Relaxed structures: W4S5Se3

Hydrostatic pressure was applied to W4S5Se3. The atoms and the lattice relaxed at each pressure.

W4S5Se3 (P3m1), relaxed in r2SCAN+D3(BJ) (our DFT code):
{"group": "P3m1", "cell": {"a": 3.214, "c": 25.329}, "sites": [["S", "1b", "1/3", "2/3", 0.3112], ["S", "1b", "1/3", "2/3", 0.4332], ["S", "1c", "2/3", "1/3", 0.0675], ["S", "1c", "2/3", "1/3", 0.1896], ["S", "1c", "2/3", "1/3", 0.6856], ["Se", "1b", "1/3", "2/3", 0.8096], ["Se", "1b", "1/3", "2/3", 0.9434], ["Se", "1c", "2/3", "1/3", 0.5577], ["W", "1b", "1/3", "2/3", 0.1286], ["W", "1b", "1/3", "2/3", 0.625], ["W", "1c", "2/3", "1/3", 0.3722], ["W", "1c", "2/3", "1/3", 0.8765]]}

W4S5Se3 (P3m1), relaxed in optB86b-vdW (VASP):
{"group": "P3m1", "cell": {"a": 3.214, "c": 25.373}, "sites": [["S", "1b", "1/3", "2/3", 0.3106], ["S", "1b", "1/3", "2/3", 0.4337], ["S", "1c", "2/3", "1/3", 0.0671], ["S", "1c", "2/3", "1/3", 0.1902], ["S", "1c", "2/3", "1/3", 0.686], ["Se", "1b", "1/3", "2/3", 0.8088], ["Se", "1b", "1/3", "2/3", 0.9443], ["Se", "1c", "2/3", "1/3", 0.5569], ["W", "1b", "1/3", "2/3", 0.1287], ["W", "1b", "1/3", "2/3", 0.6249], ["W", "1c", "2/3", "1/3", 0.3722], ["W", "1c", "2/3", "1/3", 0.8766]]}

W4S5Se3 (P3m1), relaxed in HSE06+D3(BJ) (our DFT code):
{"group": "P3m1", "cell": {"a": 3.162, "c": 24.313}, "sites": [["S", "1b", "1/3", "2/3", 0.3088], ["S", "1b", "1/3", "2/3", 0.4361], ["S", "1c", "2/3", "1/3", 0.0647], ["S", "1c", "2/3", "1/3", 0.1919], ["S", "1c", "2/3", "1/3", 0.6884], ["Se", "1b", "1/3", "2/3", 0.8065], ["Se", "1b", "1/3", "2/3", 0.946], ["Se", "1c", "2/3", "1/3", 0.5551], ["W", "1b", "1/3", "2/3", 0.1283], ["W", "1b", "1/3", "2/3", 0.6252], ["W", "1c", "2/3", "1/3", 0.3725], ["W", "1c", "2/3", "1/3", 0.8763]]}

W4S5Se3 (P3m1), at 0.5 GPa, relaxed in r2SCAN+D3(BJ) (our DFT code):
{"group": "P3m1", "cell": {"a": 3.209, "c": 25.127}, "sites": [["S", "1b", "1/3", "2/3", 0.3107], ["S", "1b", "1/3", "2/3", 0.4337], ["S", "1c", "2/3", "1/3", 0.0671], ["S", "1c", "2/3", "1/3", 0.1901], ["S", "1c", "2/3", "1/3", 0.6861], ["Se", "1b", "1/3", "2/3", 0.809], ["Se", "1b", "1/3", "2/3", 0.9439], ["Se", "1c", "2/3", "1/3", 0.5572], ["W", "1b", "1/3", "2/3", 0.1286], ["W", "1b", "1/3", "2/3", 0.625], ["W", "1c", "2/3", "1/3", 0.3722], ["W", "1c", "2/3", "1/3", 0.8765]]}

W4S5Se3 (P3m1), at 0.5 GPa, relaxed in rVV10 (our DFT code):
{"group": "P3m1", "cell": {"a": 3.258, "c": 25.313}, "sites": [["S", "1b", "1/3", "2/3", 0.31], ["S", "1b", "1/3", "2/3", 0.4339], ["S", "1c", "2/3", "1/3", 0.0669], ["S", "1c", "2/3", "1/3", 0.1909], ["S", "1c", "2/3", "1/3", 0.6864], ["Se", "1b", "1/3", "2/3", 0.8083], ["Se", "1b", "1/3", "2/3", 0.945], ["Se", "1c", "2/3", "1/3", 0.5562], ["W", "1b", "1/3", "2/3", 0.129], ["W", "1b", "1/3", "2/3", 0.6249], ["W", "1c", "2/3", "1/3", 0.372], ["W", "1c", "2/3", "1/3", 0.8767]]}

W4S5Se3 (P3m1), at 0.5 GPa, relaxed in optB86b-vdW (VASP):
{"group": "P3m1", "cell": {"a": 3.209, "c": 25.165}, "sites": [["S", "1b", "1/3", "2/3", 0.3101], ["S", "1b", "1/3", "2/3", 0.4342], ["S", "1c", "2/3", "1/3", 0.0666], ["S", "1c", "2/3", "1/3", 0.1908], ["S", "1c", "2/3", "1/3", 0.6866], ["Se", "1b", "1/3", "2/3", 0.8083], ["Se", "1b", "1/3", "2/3", 0.9449], ["Se", "1c", "2/3", "1/3", 0.5563], ["W", "1b", "1/3", "2/3", 0.1287], ["W", "1b", "1/3", "2/3", 0.6249], ["W", "1c", "2/3", "1/3", 0.3721], ["W", "1c", "2/3", "1/3", 0.8766]]}

W4S5Se3 (P3m1), at 0.5 GPa, relaxed in HSE06+D3(BJ) (our DFT code):
{"group": "P3m1", "cell": {"a": 3.158, "c": 24.187}, "sites": [["S", "1b", "1/3", "2/3", 0.3085], ["S", "1b", "1/3", "2/3", 0.4364], ["S", "1c", "2/3", "1/3", 0.0643], ["S", "1c", "2/3", "1/3", 0.1923], ["S", "1c", "2/3", "1/3", 0.6887], ["Se", "1b", "1/3", "2/3", 0.8063], ["Se", "1b", "1/3", "2/3", 0.9465], ["Se", "1c", "2/3", "1/3", 0.5547], ["W", "1b", "1/3", "2/3", 0.1283], ["W", "1b", "1/3", "2/3", 0.6251], ["W", "1c", "2/3", "1/3", 0.3725], ["W", "1c", "2/3", "1/3", 0.8764]]}

W4S5Se3 (P3m1), at 1 GPa, relaxed in r2SCAN+D3(BJ) (our DFT code):
{"group": "P3m1", "cell": {"a": 3.205, "c": 24.954}, "sites": [["S", "1b", "1/3", "2/3", 0.3102], ["S", "1b", "1/3", "2/3", 0.4341], ["S", "1c", "2/3", "1/3", 0.0667], ["S", "1c", "2/3", "1/3", 0.1906], ["S", "1c", "2/3", "1/3", 0.6865], ["Se", "1b", "1/3", "2/3", 0.8086], ["Se", "1b", "1/3", "2/3", 0.9445], ["Se", "1c", "2/3", "1/3", 0.5567], ["W", "1b", "1/3", "2/3", 0.1286], ["W", "1b", "1/3", "2/3", 0.625], ["W", "1c", "2/3", "1/3", 0.3722], ["W", "1c", "2/3", "1/3", 0.8765]]}

W4S5Se3 (P3m1), at 1 GPa, relaxed in rVV10 (our DFT code):
{"group": "P3m1", "cell": {"a": 3.253, "c": 25.151}, "sites": [["S", "1b", "1/3", "2/3", 0.3096], ["S", "1b", "1/3", "2/3", 0.4343], ["S", "1c", "2/3", "1/3", 0.0665], ["S", "1c", "2/3", "1/3", 0.1913], ["S", "1c", "2/3", "1/3", 0.6868], ["Se", "1b", "1/3", "2/3", 0.8078], ["Se", "1b", "1/3", "2/3", 0.9455], ["Se", "1c", "2/3", "1/3", 0.5557], ["W", "1b", "1/3", "2/3", 0.129], ["W", "1b", "1/3", "2/3", 0.6249], ["W", "1c", "2/3", "1/3", 0.3719], ["W", "1c", "2/3", "1/3", 0.8767]]}

W4S5Se3 (P3m1), at 1 GPa, relaxed in optB86b-vdW (VASP):
{"group": "P3m1", "cell": {"a": 3.205, "c": 24.982}, "sites": [["S", "1b", "1/3", "2/3", 0.3096], ["S", "1b", "1/3", "2/3", 0.4347], ["S", "1c", "2/3", "1/3", 0.0662], ["S", "1c", "2/3", "1/3", 0.1913], ["S", "1c", "2/3", "1/3", 0.687], ["Se", "1b", "1/3", "2/3", 0.8077], ["Se", "1b", "1/3", "2/3", 0.9454], ["Se", "1c", "2/3", "1/3", 0.5557], ["W", "1b", "1/3", "2/3", 0.1288], ["W", "1b", "1/3", "2/3", 0.6249], ["W", "1c", "2/3", "1/3", 0.3721], ["W", "1c", "2/3", "1/3", 0.8766]]}

W4S5Se3 (P3m1), at 1 GPa, relaxed in HSE06+D3(BJ) (our DFT code):
{"group": "P3m1", "cell": {"a": 3.154, "c": 24.08}, "sites": [["S", "1b", "1/3", "2/3", 0.3082], ["S", "1b", "1/3", "2/3", 0.4367], ["S", "1c", "2/3", "1/3", 0.0641], ["S", "1c", "2/3", "1/3", 0.1926], ["S", "1c", "2/3", "1/3", 0.6889], ["Se", "1b", "1/3", "2/3", 0.806], ["Se", "1b", "1/3", "2/3", 0.9469], ["Se", "1c", "2/3", "1/3", 0.5543], ["W", "1b", "1/3", "2/3", 0.1284], ["W", "1b", "1/3", "2/3", 0.6251], ["W", "1c", "2/3", "1/3", 0.3724], ["W", "1c", "2/3", "1/3", 0.8764]]}

W4S5Se3 (P3m1), at 1.5 GPa, relaxed in r2SCAN+D3(BJ) (our DFT code):
{"group": "P3m1", "cell": {"a": 3.201, "c": 24.804}, "sites": [["S", "1b", "1/3", "2/3", 0.3098], ["S", "1b", "1/3", "2/3", 0.4345], ["S", "1c", "2/3", "1/3", 0.0663], ["S", "1c", "2/3", "1/3", 0.191], ["S", "1c", "2/3", "1/3", 0.6868], ["Se", "1b", "1/3", "2/3", 0.8081], ["Se", "1b", "1/3", "2/3", 0.9449], ["Se", "1c", "2/3", "1/3", 0.5562], ["W", "1b", "1/3", "2/3", 0.1287], ["W", "1b", "1/3", "2/3", 0.625], ["W", "1c", "2/3", "1/3", 0.3722], ["W", "1c", "2/3", "1/3", 0.8765]]}

W4S5Se3 (P3m1), at 1.5 GPa, relaxed in rVV10 (our DFT code):
{"group": "P3m1", "cell": {"a": 3.248, "c": 25.008}, "sites": [["S", "1b", "1/3", "2/3", 0.3092], ["S", "1b", "1/3", "2/3", 0.4347], ["S", "1c", "2/3", "1/3", 0.0662], ["S", "1c", "2/3", "1/3", 0.1917], ["S", "1c", "2/3", "1/3", 0.6872], ["Se", "1b", "1/3", "2/3", 0.8074], ["Se", "1b", "1/3", "2/3", 0.9459], ["Se", "1c", "2/3", "1/3", 0.5553], ["W", "1b", "1/3", "2/3", 0.129], ["W", "1b", "1/3", "2/3", 0.6249], ["W", "1c", "2/3", "1/3", 0.3719], ["W", "1c", "2/3", "1/3", 0.8767]]}

W4S5Se3 (P3m1), at 1.5 GPa, relaxed in optB86b-vdW (VASP):
{"group": "P3m1", "cell": {"a": 3.201, "c": 24.826}, "sites": [["S", "1b", "1/3", "2/3", 0.3092], ["S", "1b", "1/3", "2/3", 0.4351], ["S", "1c", "2/3", "1/3", 0.0658], ["S", "1c", "2/3", "1/3", 0.1917], ["S", "1c", "2/3", "1/3", 0.6874], ["Se", "1b", "1/3", "2/3", 0.8073], ["Se", "1b", "1/3", "2/3", 0.9459], ["Se", "1c", "2/3", "1/3", 0.5553], ["W", "1b", "1/3", "2/3", 0.1288], ["W", "1b", "1/3", "2/3", 0.6249], ["W", "1c", "2/3", "1/3", 0.3721], ["W", "1c", "2/3", "1/3", 0.8766]]}

W4S5Se3 (P3m1), at 1.5 GPa, relaxed in HSE06+D3(BJ) (our DFT code):
{"group": "P3m1", "cell": {"a": 3.15, "c": 23.983}, "sites": [["S", "1b", "1/3", "2/3", 0.3079], ["S", "1b", "1/3", "2/3", 0.4369], ["S", "1c", "2/3", "1/3", 0.0638], ["S", "1c", "2/3", "1/3", 0.1929], ["S", "1c", "2/3", "1/3", 0.6892], ["Se", "1b", "1/3", "2/3", 0.8057], ["Se", "1b", "1/3", "2/3", 0.9472], ["Se", "1c", "2/3", "1/3", 0.554], ["W", "1b", "1/3", "2/3", 0.1284], ["W", "1b", "1/3", "2/3", 0.6251], ["W", "1c", "2/3", "1/3", 0.3724], ["W", "1c", "2/3", "1/3", 0.8764]]}
